Relaxed structures: MgZnSe2

Biaxial strain was applied to MgZnSe2 in the (001) plane. Positive strain is tensile. The atoms and the rest of the lattice relaxed, so that the only stress is the imposed one.

MgZnSe2 (P-4m2), relaxed in LDA (VASP):
{"group": "P-4m2", "cell": {"a": 4.036, "c": 5.773}, "sites": [["Mg", "1a", 0, 0, 0], ["Se", "2g", 0, 0.5, 0.2647], ["Zn", "1c", 0.5, 0.5, 0.5]]}

MgZnSe2 (P-4m2), relaxed in mBEEF (VASP):
{"group": "P-4m2", "cell": {"a": 4.12, "c": 5.837}, "sites": [["Mg", "1a", 0, 0, 0], ["Se", "2g", 0, 0.5, 0.2599], ["Zn", "1c", 0.5, 0.5, 0.5]]}

MgZnSe2 (P-4m2), relaxed in WC (SIESTA):
{"group": "P-4m2", "cell": {"a": 4.125, "c": 5.869}, "sites": [["Mg", "1a", 0, 0, 0], ["Se", "2g", 0, 0.5, 0.2627], ["Zn", "1c", 0.5, 0.5, 0.5]]}

MgZnSe2 (P-4m2), +0.75% biaxial strain in the (001) plane, relaxed in r2SCAN (VASP):
{"group": "P-4m2", "cell": {"a": 4.125, "c": 5.775}, "sites": [["Mg", "1a", 0, 0, 0], ["Se", "2g", 0, 0.5, 0.2621], ["Zn", "1c", 0.5, 0.5, 0.5]]}

MgZnSe2 (P-4m2), +0.75% biaxial strain in the (001) plane, relaxed in PBEsol (Quantum ESPRESSO):
{"group": "P-4m2", "cell": {"a": 4.106, "c": 5.767}, "sites": [["Mg", "1a", 0, 0, 0], ["Se", "2g", 0, 0.5, 0.2644], ["Zn", "1c", 0.5, 0.5, 0.5]]}

MgZnSe2 (P-4m2), +0.75% biaxial strain in the (001) plane, relaxed in LDA (VASP):
{"group": "P-4m2", "cell": {"a": 4.067, "c": 5.717}, "sites": [["Mg", "1a", 0, 0, 0], ["Se", "2g", 0, 0.5, 0.2647], ["Zn", "1c", 0.5, 0.5, 0.5]]}

MgZnSe2 (P-4m2), +0.75% biaxial strain in the (001) plane, relaxed in mBEEF (VASP):
{"group": "P-4m2", "cell": {"a": 4.151, "c": 5.791}, "sites": [["Mg", "1a", 0, 0, 0], ["Se", "2g", 0, 0.5, 0.2598], ["Zn", "1c", 0.5, 0.5, 0.5]]}

MgZnSe2 (P-4m2), +0.75% biaxial strain in the (001) plane, relaxed in WC (SIESTA):
{"group": "P-4m2", "cell": {"a": 4.156, "c": 5.811}, "sites": [["Mg", "1a", 0, 0, 0], ["Se", "2g", 0, 0.5, 0.2627], ["Zn", "1c", 0.5, 0.5, 0.5]]}

MgZnSe2 (P-4m2), +1.5% biaxial strain in the (001) plane, relaxed in r2SCAN (VASP):
{"group": "P-4m2", "cell": {"a": 4.156, "c": 5.72}, "sites": [["Mg", "1a", 0, 0, 0], ["Se", "2g", 0, 0.5, 0.262], ["Zn", "1c", 0.5, 0.5, 0.5]]}

MgZnSe2 (P-4m2), +1.5% biaxial strain in the (001) plane, relaxed in PBEsol (Quantum ESPRESSO):
{"group": "P-4m2", "cell": {"a": 4.136, "c": 5.71}, "sites": [["Mg", "1a", 0, 0, 0], ["Se", "2g", 0, 0.5, 0.2643], ["Zn", "1c", 0.5, 0.5, 0.5]]}

MgZnSe2 (P-4m2), +1.5% biaxial strain in the (001) plane, relaxed in LDA (VASP):
{"group": "P-4m2", "cell": {"a": 4.097, "c": 5.66}, "sites": [["Mg", "1a", 0, 0, 0], ["Se", "2g", 0, 0.5, 0.2646], ["Zn", "1c", 0.5, 0.5, 0.5]]}

MgZnSe2 (P-4m2), +1.5% biaxial strain in the (001) plane, relaxed in mBEEF (VASP):
{"group": "P-4m2", "cell": {"a": 4.182, "c": 5.691}, "sites": [["Mg", "1a", 0, 0, 0], ["Se", "2g", 0, 0.5, 0.2596], ["Zn", "1c", 0.5, 0.5, 0.5]]}

MgZnSe2 (P-4m2), +1.5% biaxial strain in the (001) plane, relaxed in WC (SIESTA):
{"group": "P-4m2", "cell": {"a": 4.187, "c": 5.752}, "sites": [["Mg", "1a", 0, 0, 0], ["Se", "2g", 0, 0.5, 0.2627], ["Zn", "1c", 0.5, 0.5, 0.5]]}

MgZnSe2 (P-4m2), +2.25% biaxial strain in the (001) plane, relaxed in r2SCAN (VASP):
{"group": "P-4m2", "cell": {"a": 4.186, "c": 5.664}, "sites": [["Mg", "1a", 0, 0, 0], ["Se", "2g", 0, 0.5, 0.262], ["Zn", "1c", 0.5, 0.5, 0.5]]}

MgZnSe2 (P-4m2), +2.25% biaxial strain in the (001) plane, relaxed in PBEsol (Quantum ESPRESSO):
{"group": "P-4m2", "cell": {"a": 4.167, "c": 5.651}, "sites": [["Mg", "1a", 0, 0, 0], ["Se", "2g", 0, 0.5, 0.2643], ["Zn", "1c", 0.5, 0.5, 0.5]]}

MgZnSe2 (P-4m2), +2.25% biaxial strain in the (001) plane, relaxed in LDA (VASP):
{"group": "P-4m2", "cell": {"a": 4.127, "c": 5.602}, "sites": [["Mg", "1a", 0, 0, 0], ["Se", "2g", 0, 0.5, 0.2646], ["Zn", "1c", 0.5, 0.5, 0.5]]}

MgZnSe2 (P-4m2), +2.25% biaxial strain in the (001) plane, relaxed in mBEEF (VASP):
{"group": "P-4m2", "cell": {"a": 4.213, "c": 5.65}, "sites": [["Mg", "1a", 0, 0, 0], ["Se", "2g", 0, 0.5, 0.2593], ["Zn", "1c", 0.5, 0.5, 0.5]]}

MgZnSe2 (P-4m2), +2.25% biaxial strain in the (001) plane, relaxed in WC (SIESTA):
{"group": "P-4m2", "cell": {"a": 4.218, "c": 5.693}, "sites": [["Mg", "1a", 0, 0, 0], ["Se", "2g", 0, 0.5, 0.2627], ["Zn", "1c", 0.5, 0.5, 0.5]]}

MgZnSe2 (P-4m2), +2.25% biaxial strain in the (001) plane, other dimensions held, relaxed in r2SCAN (VASP):
{"group": "P-4m2", "cell": {"a": 4.186, "c": 5.828}, "sites": [["Mg", "1a", 0, 0, 0], ["Se", "2g", 0, 0.5, 0.2623], ["Zn", "1c", 0.5, 0.5, 0.5]]}

MgZnSe2 (P-4m2), +2.25% biaxial strain in the (001) plane, other dimensions held, relaxed in PBEsol (Quantum ESPRESSO):
{"group": "P-4m2", "cell": {"a": 4.167, "c": 5.823}, "sites": [["Mg", "1a", 0, 0, 0], ["Se", "2g", 0, 0.5, 0.2647], ["Zn", "1c", 0.5, 0.5, 0.5]]}

MgZnSe2 (P-4m2), +2.25% biaxial strain in the (001) plane, other dimensions held, relaxed in LDA (VASP):
{"group": "P-4m2", "cell": {"a": 4.127, "c": 5.773}, "sites": [["Mg", "1a", 0, 0, 0], ["Se", "2g", 0, 0.5, 0.2651], ["Zn", "1c", 0.5, 0.5, 0.5]]}

MgZnSe2 (P-4m2), +2.25% biaxial strain in the (001) plane, other dimensions held, relaxed in mBEEF (VASP):
{"group": "P-4m2", "cell": {"a": 4.213, "c": 5.835}, "sites": [["Mg", "1a", 0, 0, 0], ["Se", "2g", 0, 0.5, 0.2596], ["Zn", "1c", 0.5, 0.5, 0.5]]}

MgZnSe2 (P-4m2), +2.25% biaxial strain in the (001) plane, other dimensions held, relaxed in WC (SIESTA):
{"group": "P-4m2", "cell": {"a": 4.218, "c": 5.869}, "sites": [["Mg", "1a", 0, 0, 0], ["Se", "2g", 0, 0.5, 0.2632], ["Zn", "1c", 0.5, 0.5, 0.5]]}
